Relaxed structures: RbK4AuP2

In RbK4AuP2, every K atom was replaced by Na or Cs. Each began in the structure of RbK4AuP2, and the atoms and the lattice relaxed within its symmetry.

RbK4AuP2 (R-3m), relaxed in HSE06 (our DFT code):
{"group": "R-3m", "cell": {"a": 5.661, "c": 26.869}, "sites": [["Au", "3b", 0, 0, 0.5], ["K", "6c", 0, 0, 0.1309], ["K", "6c", 0, 0, 0.2819], ["P", "6c", 0, 0, 0.4107], ["Rb", "3a", 0, 0, 0]]}

RbK4AuP2 (R-3m), relaxed in LDA (Quantum ESPRESSO):
{"group": "R-3m", "cell": {"a": 5.469, "c": 25.985}, "sites": [["Au", "3b", 0, 0, 0.5], ["K", "6c", 0, 0, 0.1313], ["K", "6c", 0, 0, 0.2825], ["P", "6c", 0, 0, 0.409], ["Rb", "3a", 0, 0, 0]]}

RbK4AuP2 (R-3m), relaxed in SCAN+rVV10 (VASP):
{"group": "R-3m", "cell": {"a": 5.598, "c": 26.348}, "sites": [["Au", "3b", 0, 0, 0.5], ["K", "6c", 0, 0, 0.1327], ["K", "6c", 0, 0, 0.2824], ["P", "6c", 0, 0, 0.4102], ["Rb", "3a", 0, 0, 0]]}

RbK4AuP2 (R-3m), relaxed in HSE03 (our DFT code):
{"group": "R-3m", "cell": {"a": 5.665, "c": 26.901}, "sites": [["Au", "3b", 0, 0, 0.5], ["K", "6c", 0, 0, 0.1309], ["K", "6c", 0, 0, 0.2818], ["P", "6c", 0, 0, 0.4107], ["Rb", "3a", 0, 0, 0]]}

RbNa4AuP2 (R-3m), relaxed in PBEsol (our DFT code):
{"group": "R-3m", "cell": {"a": 4.951, "c": 28.591}, "sites": [["Au", "3b", 0, 0, 0.5], ["Na", "6c", 0, 0, 0.1245], ["Na", "6c", 0, 0, 0.2526], ["P", "6c", 0, 0, 0.4169], ["Rb", "3a", 0, 0, 0]]}

RbNa4AuP2 (R-3m), relaxed in r2SCAN (our DFT code):
{"group": "R-3m", "cell": {"a": 4.953, "c": 29.047}, "sites": [["Au", "3b", 0, 0, 0.5], ["Na", "6c", 0, 0, 0.124], ["Na", "6c", 0, 0, 0.2515], ["P", "6c", 0, 0, 0.4177], ["Rb", "3a", 0, 0, 0]]}

RbNa4AuP2 (R-3m), relaxed in SCAN+rVV10 (VASP):
{"group": "R-3m", "cell": {"a": 4.92, "c": 28.459}, "sites": [["Au", "3b", 0, 0, 0.5], ["Na", "6c", 0, 0, 0.1259], ["Na", "6c", 0, 0, 0.252], ["P", "6c", 0, 0, 0.4171], ["Rb", "3a", 0, 0, 0]]}

RbNa4AuP2 (R-3m), relaxed in HSE03 (our DFT code):
{"group": "R-3m", "cell": {"a": 4.972, "c": 29.253}, "sites": [["Au", "3b", 0, 0, 0.5], ["Na", "6c", 0, 0, 0.1228], ["Na", "6c", 0, 0, 0.2512], ["P", "6c", 0, 0, 0.4182], ["Rb", "3a", 0, 0, 0]]}

RbCs4AuP2 (R-3m), relaxed in PBEsol (our DFT code):
{"group": "R-3m", "cell": {"a": 6.026, "c": 27.233}, "sites": [["Au", "3b", 0, 0, 0.5], ["Cs", "6c", 0, 0, 0.1346], ["Cs", "6c", 0, 0, 0.284], ["P", "6c", 0, 0, 0.4122], ["Rb", "3a", 0, 0, 0]]}

RbCs4AuP2 (R-3m), relaxed in r2SCAN (our DFT code):
{"group": "R-3m", "cell": {"a": 6.134, "c": 27.627}, "sites": [["Au", "3b", 0, 0, 0.5], ["Cs", "6c", 0, 0, 0.1356], ["Cs", "6c", 0, 0, 0.2841], ["P", "6c", 0, 0, 0.4128], ["Rb", "3a", 0, 0, 0]]}

RbCs4AuP2 (R-3m), relaxed in LDA (Quantum ESPRESSO):
{"group": "R-3m", "cell": {"a": 5.897, "c": 26.669}, "sites": [["Au", "3b", 0, 0, 0.5], ["Cs", "6c", 0, 0, 0.1344], ["Cs", "6c", 0, 0, 0.2834], ["P", "6c", 0, 0, 0.4111], ["Rb", "3a", 0, 0, 0]]}

RbCs4AuP2 (R-3m), relaxed in SCAN+rVV10 (VASP):
{"group": "R-3m", "cell": {"a": 6.093, "c": 27.216}, "sites": [["Au", "3b", 0, 0, 0.5], ["Cs", "6c", 0, 0, 0.136], ["Cs", "6c", 0, 0, 0.2833], ["P", "6c", 0, 0, 0.4127], ["Rb", "3a", 0, 0, 0]]}

RbCs4AuP2 (R-3m), relaxed in HSE03 (our DFT code):
{"group": "R-3m", "cell": {"a": 6.162, "c": 27.792}, "sites": [["Au", "3b", 0, 0, 0.5], ["Cs", "6c", 0, 0, 0.1348], ["Cs", "6c", 0, 0, 0.2845], ["P", "6c", 0, 0, 0.4132], ["Rb", "3a", 0, 0, 0]]}
